Relaxed structures: Hf3TiNb2N6

A uniaxial stress strained Hf3TiNb2N6 along [001]. Positive strain is tensile. Indices refer to the conventional cell of the ordered crystal (C2/m). The atoms and the rest of the lattice relaxed, so that the only stress is the imposed one.

Hf3TiNb2N6 (C2/m), relaxed in r2SCAN (VASP):
{"group": "C2/m", "cell": {"a": 13.735, "b": 3.146, "c": 6.288, "beta": 104.16}, "sites": [["Hf", "2d", 0, 0.5, 0.5], ["Hf", "4i", 0.1664, 0, 0.3258], ["N", "4i", 0.0001, 0, 0.248], ["N", "4i", 0.1605, 0.5, 0.0883], ["N", "4i", 0.1671, 0.5, 0.5787], ["Nb", "4i", 0.1703, 0, 0.8466], ["Ti", "2b", 0, 0.5, 0]]}

Hf3TiNb2N6 (C2/m), -3% uniaxial strain along [001], relaxed in r2SCAN (VASP):
{"group": "C2/m", "cell": {"a": 13.749, "b": 3.188, "c": 6.098, "beta": 103.66}, "sites": [["Hf", "2d", 0, 0.5, 0.5], ["Hf", "4i", 0.1663, 0, 0.3272], ["N", "4i", 0, 0, 0.2471], ["N", "4i", 0.1605, 0.5, 0.0868], ["N", "4i", 0.167, 0.5, 0.5801], ["Nb", "4i", 0.1706, 0, 0.8443], ["Ti", "2b", 0, 0.5, 0]]}

Hf3TiNb2N6 (C2/m), -3% uniaxial strain along [001], relaxed in PBE (VASP):
{"group": "C2/m", "cell": {"a": 13.782, "b": 3.202, "c": 6.114, "beta": 103.5}, "sites": [["Hf", "2d", 0, 0.5, 0.5], ["Hf", "4i", 0.1658, 0, 0.3271], ["N", "4i", 0.0003, 0, 0.7544], ["N", "4i", 0.1619, 0.5, 0.0851], ["N", "4i", 0.1672, 0.5, 0.5812], ["Nb", "4i", 0.1689, 0, 0.8418], ["Ti", "2b", 0, 0.5, 0]]}

Hf3TiNb2N6 (C2/m), -1.5% uniaxial strain along [001], relaxed in r2SCAN (VASP):
{"group": "C2/m", "cell": {"a": 13.743, "b": 3.166, "c": 6.192, "beta": 103.9}, "sites": [["Hf", "2d", 0, 0.5, 0.5], ["Hf", "4i", 0.1663, 0, 0.3265], ["N", "4i", 0.0001, 0, 0.2475], ["N", "4i", 0.1606, 0.5, 0.0876], ["N", "4i", 0.1671, 0.5, 0.5793], ["Nb", "4i", 0.1704, 0, 0.8454], ["Ti", "2b", 0, 0.5, 0]]}

Hf3TiNb2N6 (C2/m), -1.5% uniaxial strain along [001], relaxed in PBE (VASP):
{"group": "C2/m", "cell": {"a": 13.776, "b": 3.179, "c": 6.208, "beta": 103.73}, "sites": [["Hf", "2d", 0, 0.5, 0.5], ["Hf", "4i", 0.1659, 0, 0.3264], ["N", "4i", 0.0002, 0, 0.754], ["N", "4i", 0.1619, 0.5, 0.0856], ["N", "4i", 0.1672, 0.5, 0.5805], ["Nb", "4i", 0.1688, 0, 0.8427], ["Ti", "2b", 0, 0.5, 0]]}

Hf3TiNb2N6 (C2/m), +1.5% uniaxial strain along [001], relaxed in r2SCAN (VASP):
{"group": "C2/m", "cell": {"a": 13.722, "b": 3.128, "c": 6.381, "beta": 104.4}, "sites": [["Hf", "2d", 0, 0.5, 0.5], ["Hf", "4i", 0.1664, 0, 0.3253], ["N", "4i", 0.0002, 0, 0.2484], ["N", "4i", 0.1607, 0.5, 0.0892], ["N", "4i", 0.1672, 0.5, 0.578], ["Nb", "4i", 0.1701, 0, 0.8476], ["Ti", "2b", 0, 0.5, 0]]}

Hf3TiNb2N6 (C2/m), +1.5% uniaxial strain along [001], relaxed in PBE (VASP):
{"group": "C2/m", "cell": {"a": 13.754, "b": 3.138, "c": 6.397, "beta": 104.15}, "sites": [["Hf", "2d", 0, 0.5, 0.5], ["Hf", "4i", 0.1661, 0, 0.3252], ["N", "4i", 0.0001, 0, 0.7536], ["N", "4i", 0.1619, 0.5, 0.0865], ["N", "4i", 0.1673, 0.5, 0.5793], ["Nb", "4i", 0.1683, 0, 0.8444], ["Ti", "2b", 0, 0.5, 0]]}

Hf3TiNb2N6 (C2/m), +3% uniaxial strain along [001], relaxed in r2SCAN (VASP):
{"group": "C2/m", "cell": {"a": 13.704, "b": 3.11, "c": 6.475, "beta": 104.6}, "sites": [["Hf", "2d", 0, 0.5, 0.5], ["Hf", "4i", 0.1664, 0, 0.3248], ["N", "4i", 0.0002, 0, 0.2486], ["N", "4i", 0.1608, 0.5, 0.0899], ["N", "4i", 0.1672, 0.5, 0.5773], ["Nb", "4i", 0.1697, 0, 0.8486], ["Ti", "2b", 0, 0.5, 0]]}

Hf3TiNb2N6 (C2/m), +3% uniaxial strain along [001], relaxed in PBE (VASP):
{"group": "C2/m", "cell": {"a": 13.74, "b": 3.118, "c": 6.492, "beta": 104.35}, "sites": [["Hf", "2d", 0, 0.5, 0.5], ["Hf", "4i", 0.1661, 0, 0.3247], ["N", "4i", 0.0001, 0, 0.7536], ["N", "4i", 0.162, 0.5, 0.0869], ["N", "4i", 0.1673, 0.5, 0.5788], ["Nb", "4i", 0.168, 0, 0.8452], ["Ti", "2b", 0, 0.5, 0]]}

Hf3TiNb2N6 (C2/m), +3% uniaxial strain along [001], other dimensions held, relaxed in r2SCAN (VASP):
{"group": "C2/m", "cell": {"a": 13.758, "b": 3.147, "c": 6.475, "beta": 104.55}, "sites": [["Hf", "2d", 0, 0.5, 0.5], ["Hf", "4i", 0.1664, 0, 0.3241], ["N", "4i", 0.0004, 0, 0.2501], ["N", "4i", 0.1611, 0.5, 0.0908], ["N", "4i", 0.1672, 0.5, 0.5771], ["Nb", "4i", 0.1698, 0, 0.8501], ["Ti", "2b", 0, 0.5, 0]]}

Hf3TiNb2N6 (C2/m), +3% uniaxial strain along [001], other dimensions held, relaxed in PBE (VASP):
{"group": "C2/m", "cell": {"a": 13.79, "b": 3.157, "c": 6.492, "beta": 104.33}, "sites": [["Hf", "2d", 0, 0.5, 0.5], ["Hf", "4i", 0.1661, 0, 0.3241], ["N", "4i", 0.0001, 0, 0.2477], ["N", "4i", 0.1622, 0.5, 0.0876], ["N", "4i", 0.1673, 0.5, 0.5785], ["Nb", "4i", 0.1681, 0, 0.8464], ["Ti", "2b", 0, 0.5, 0]]}
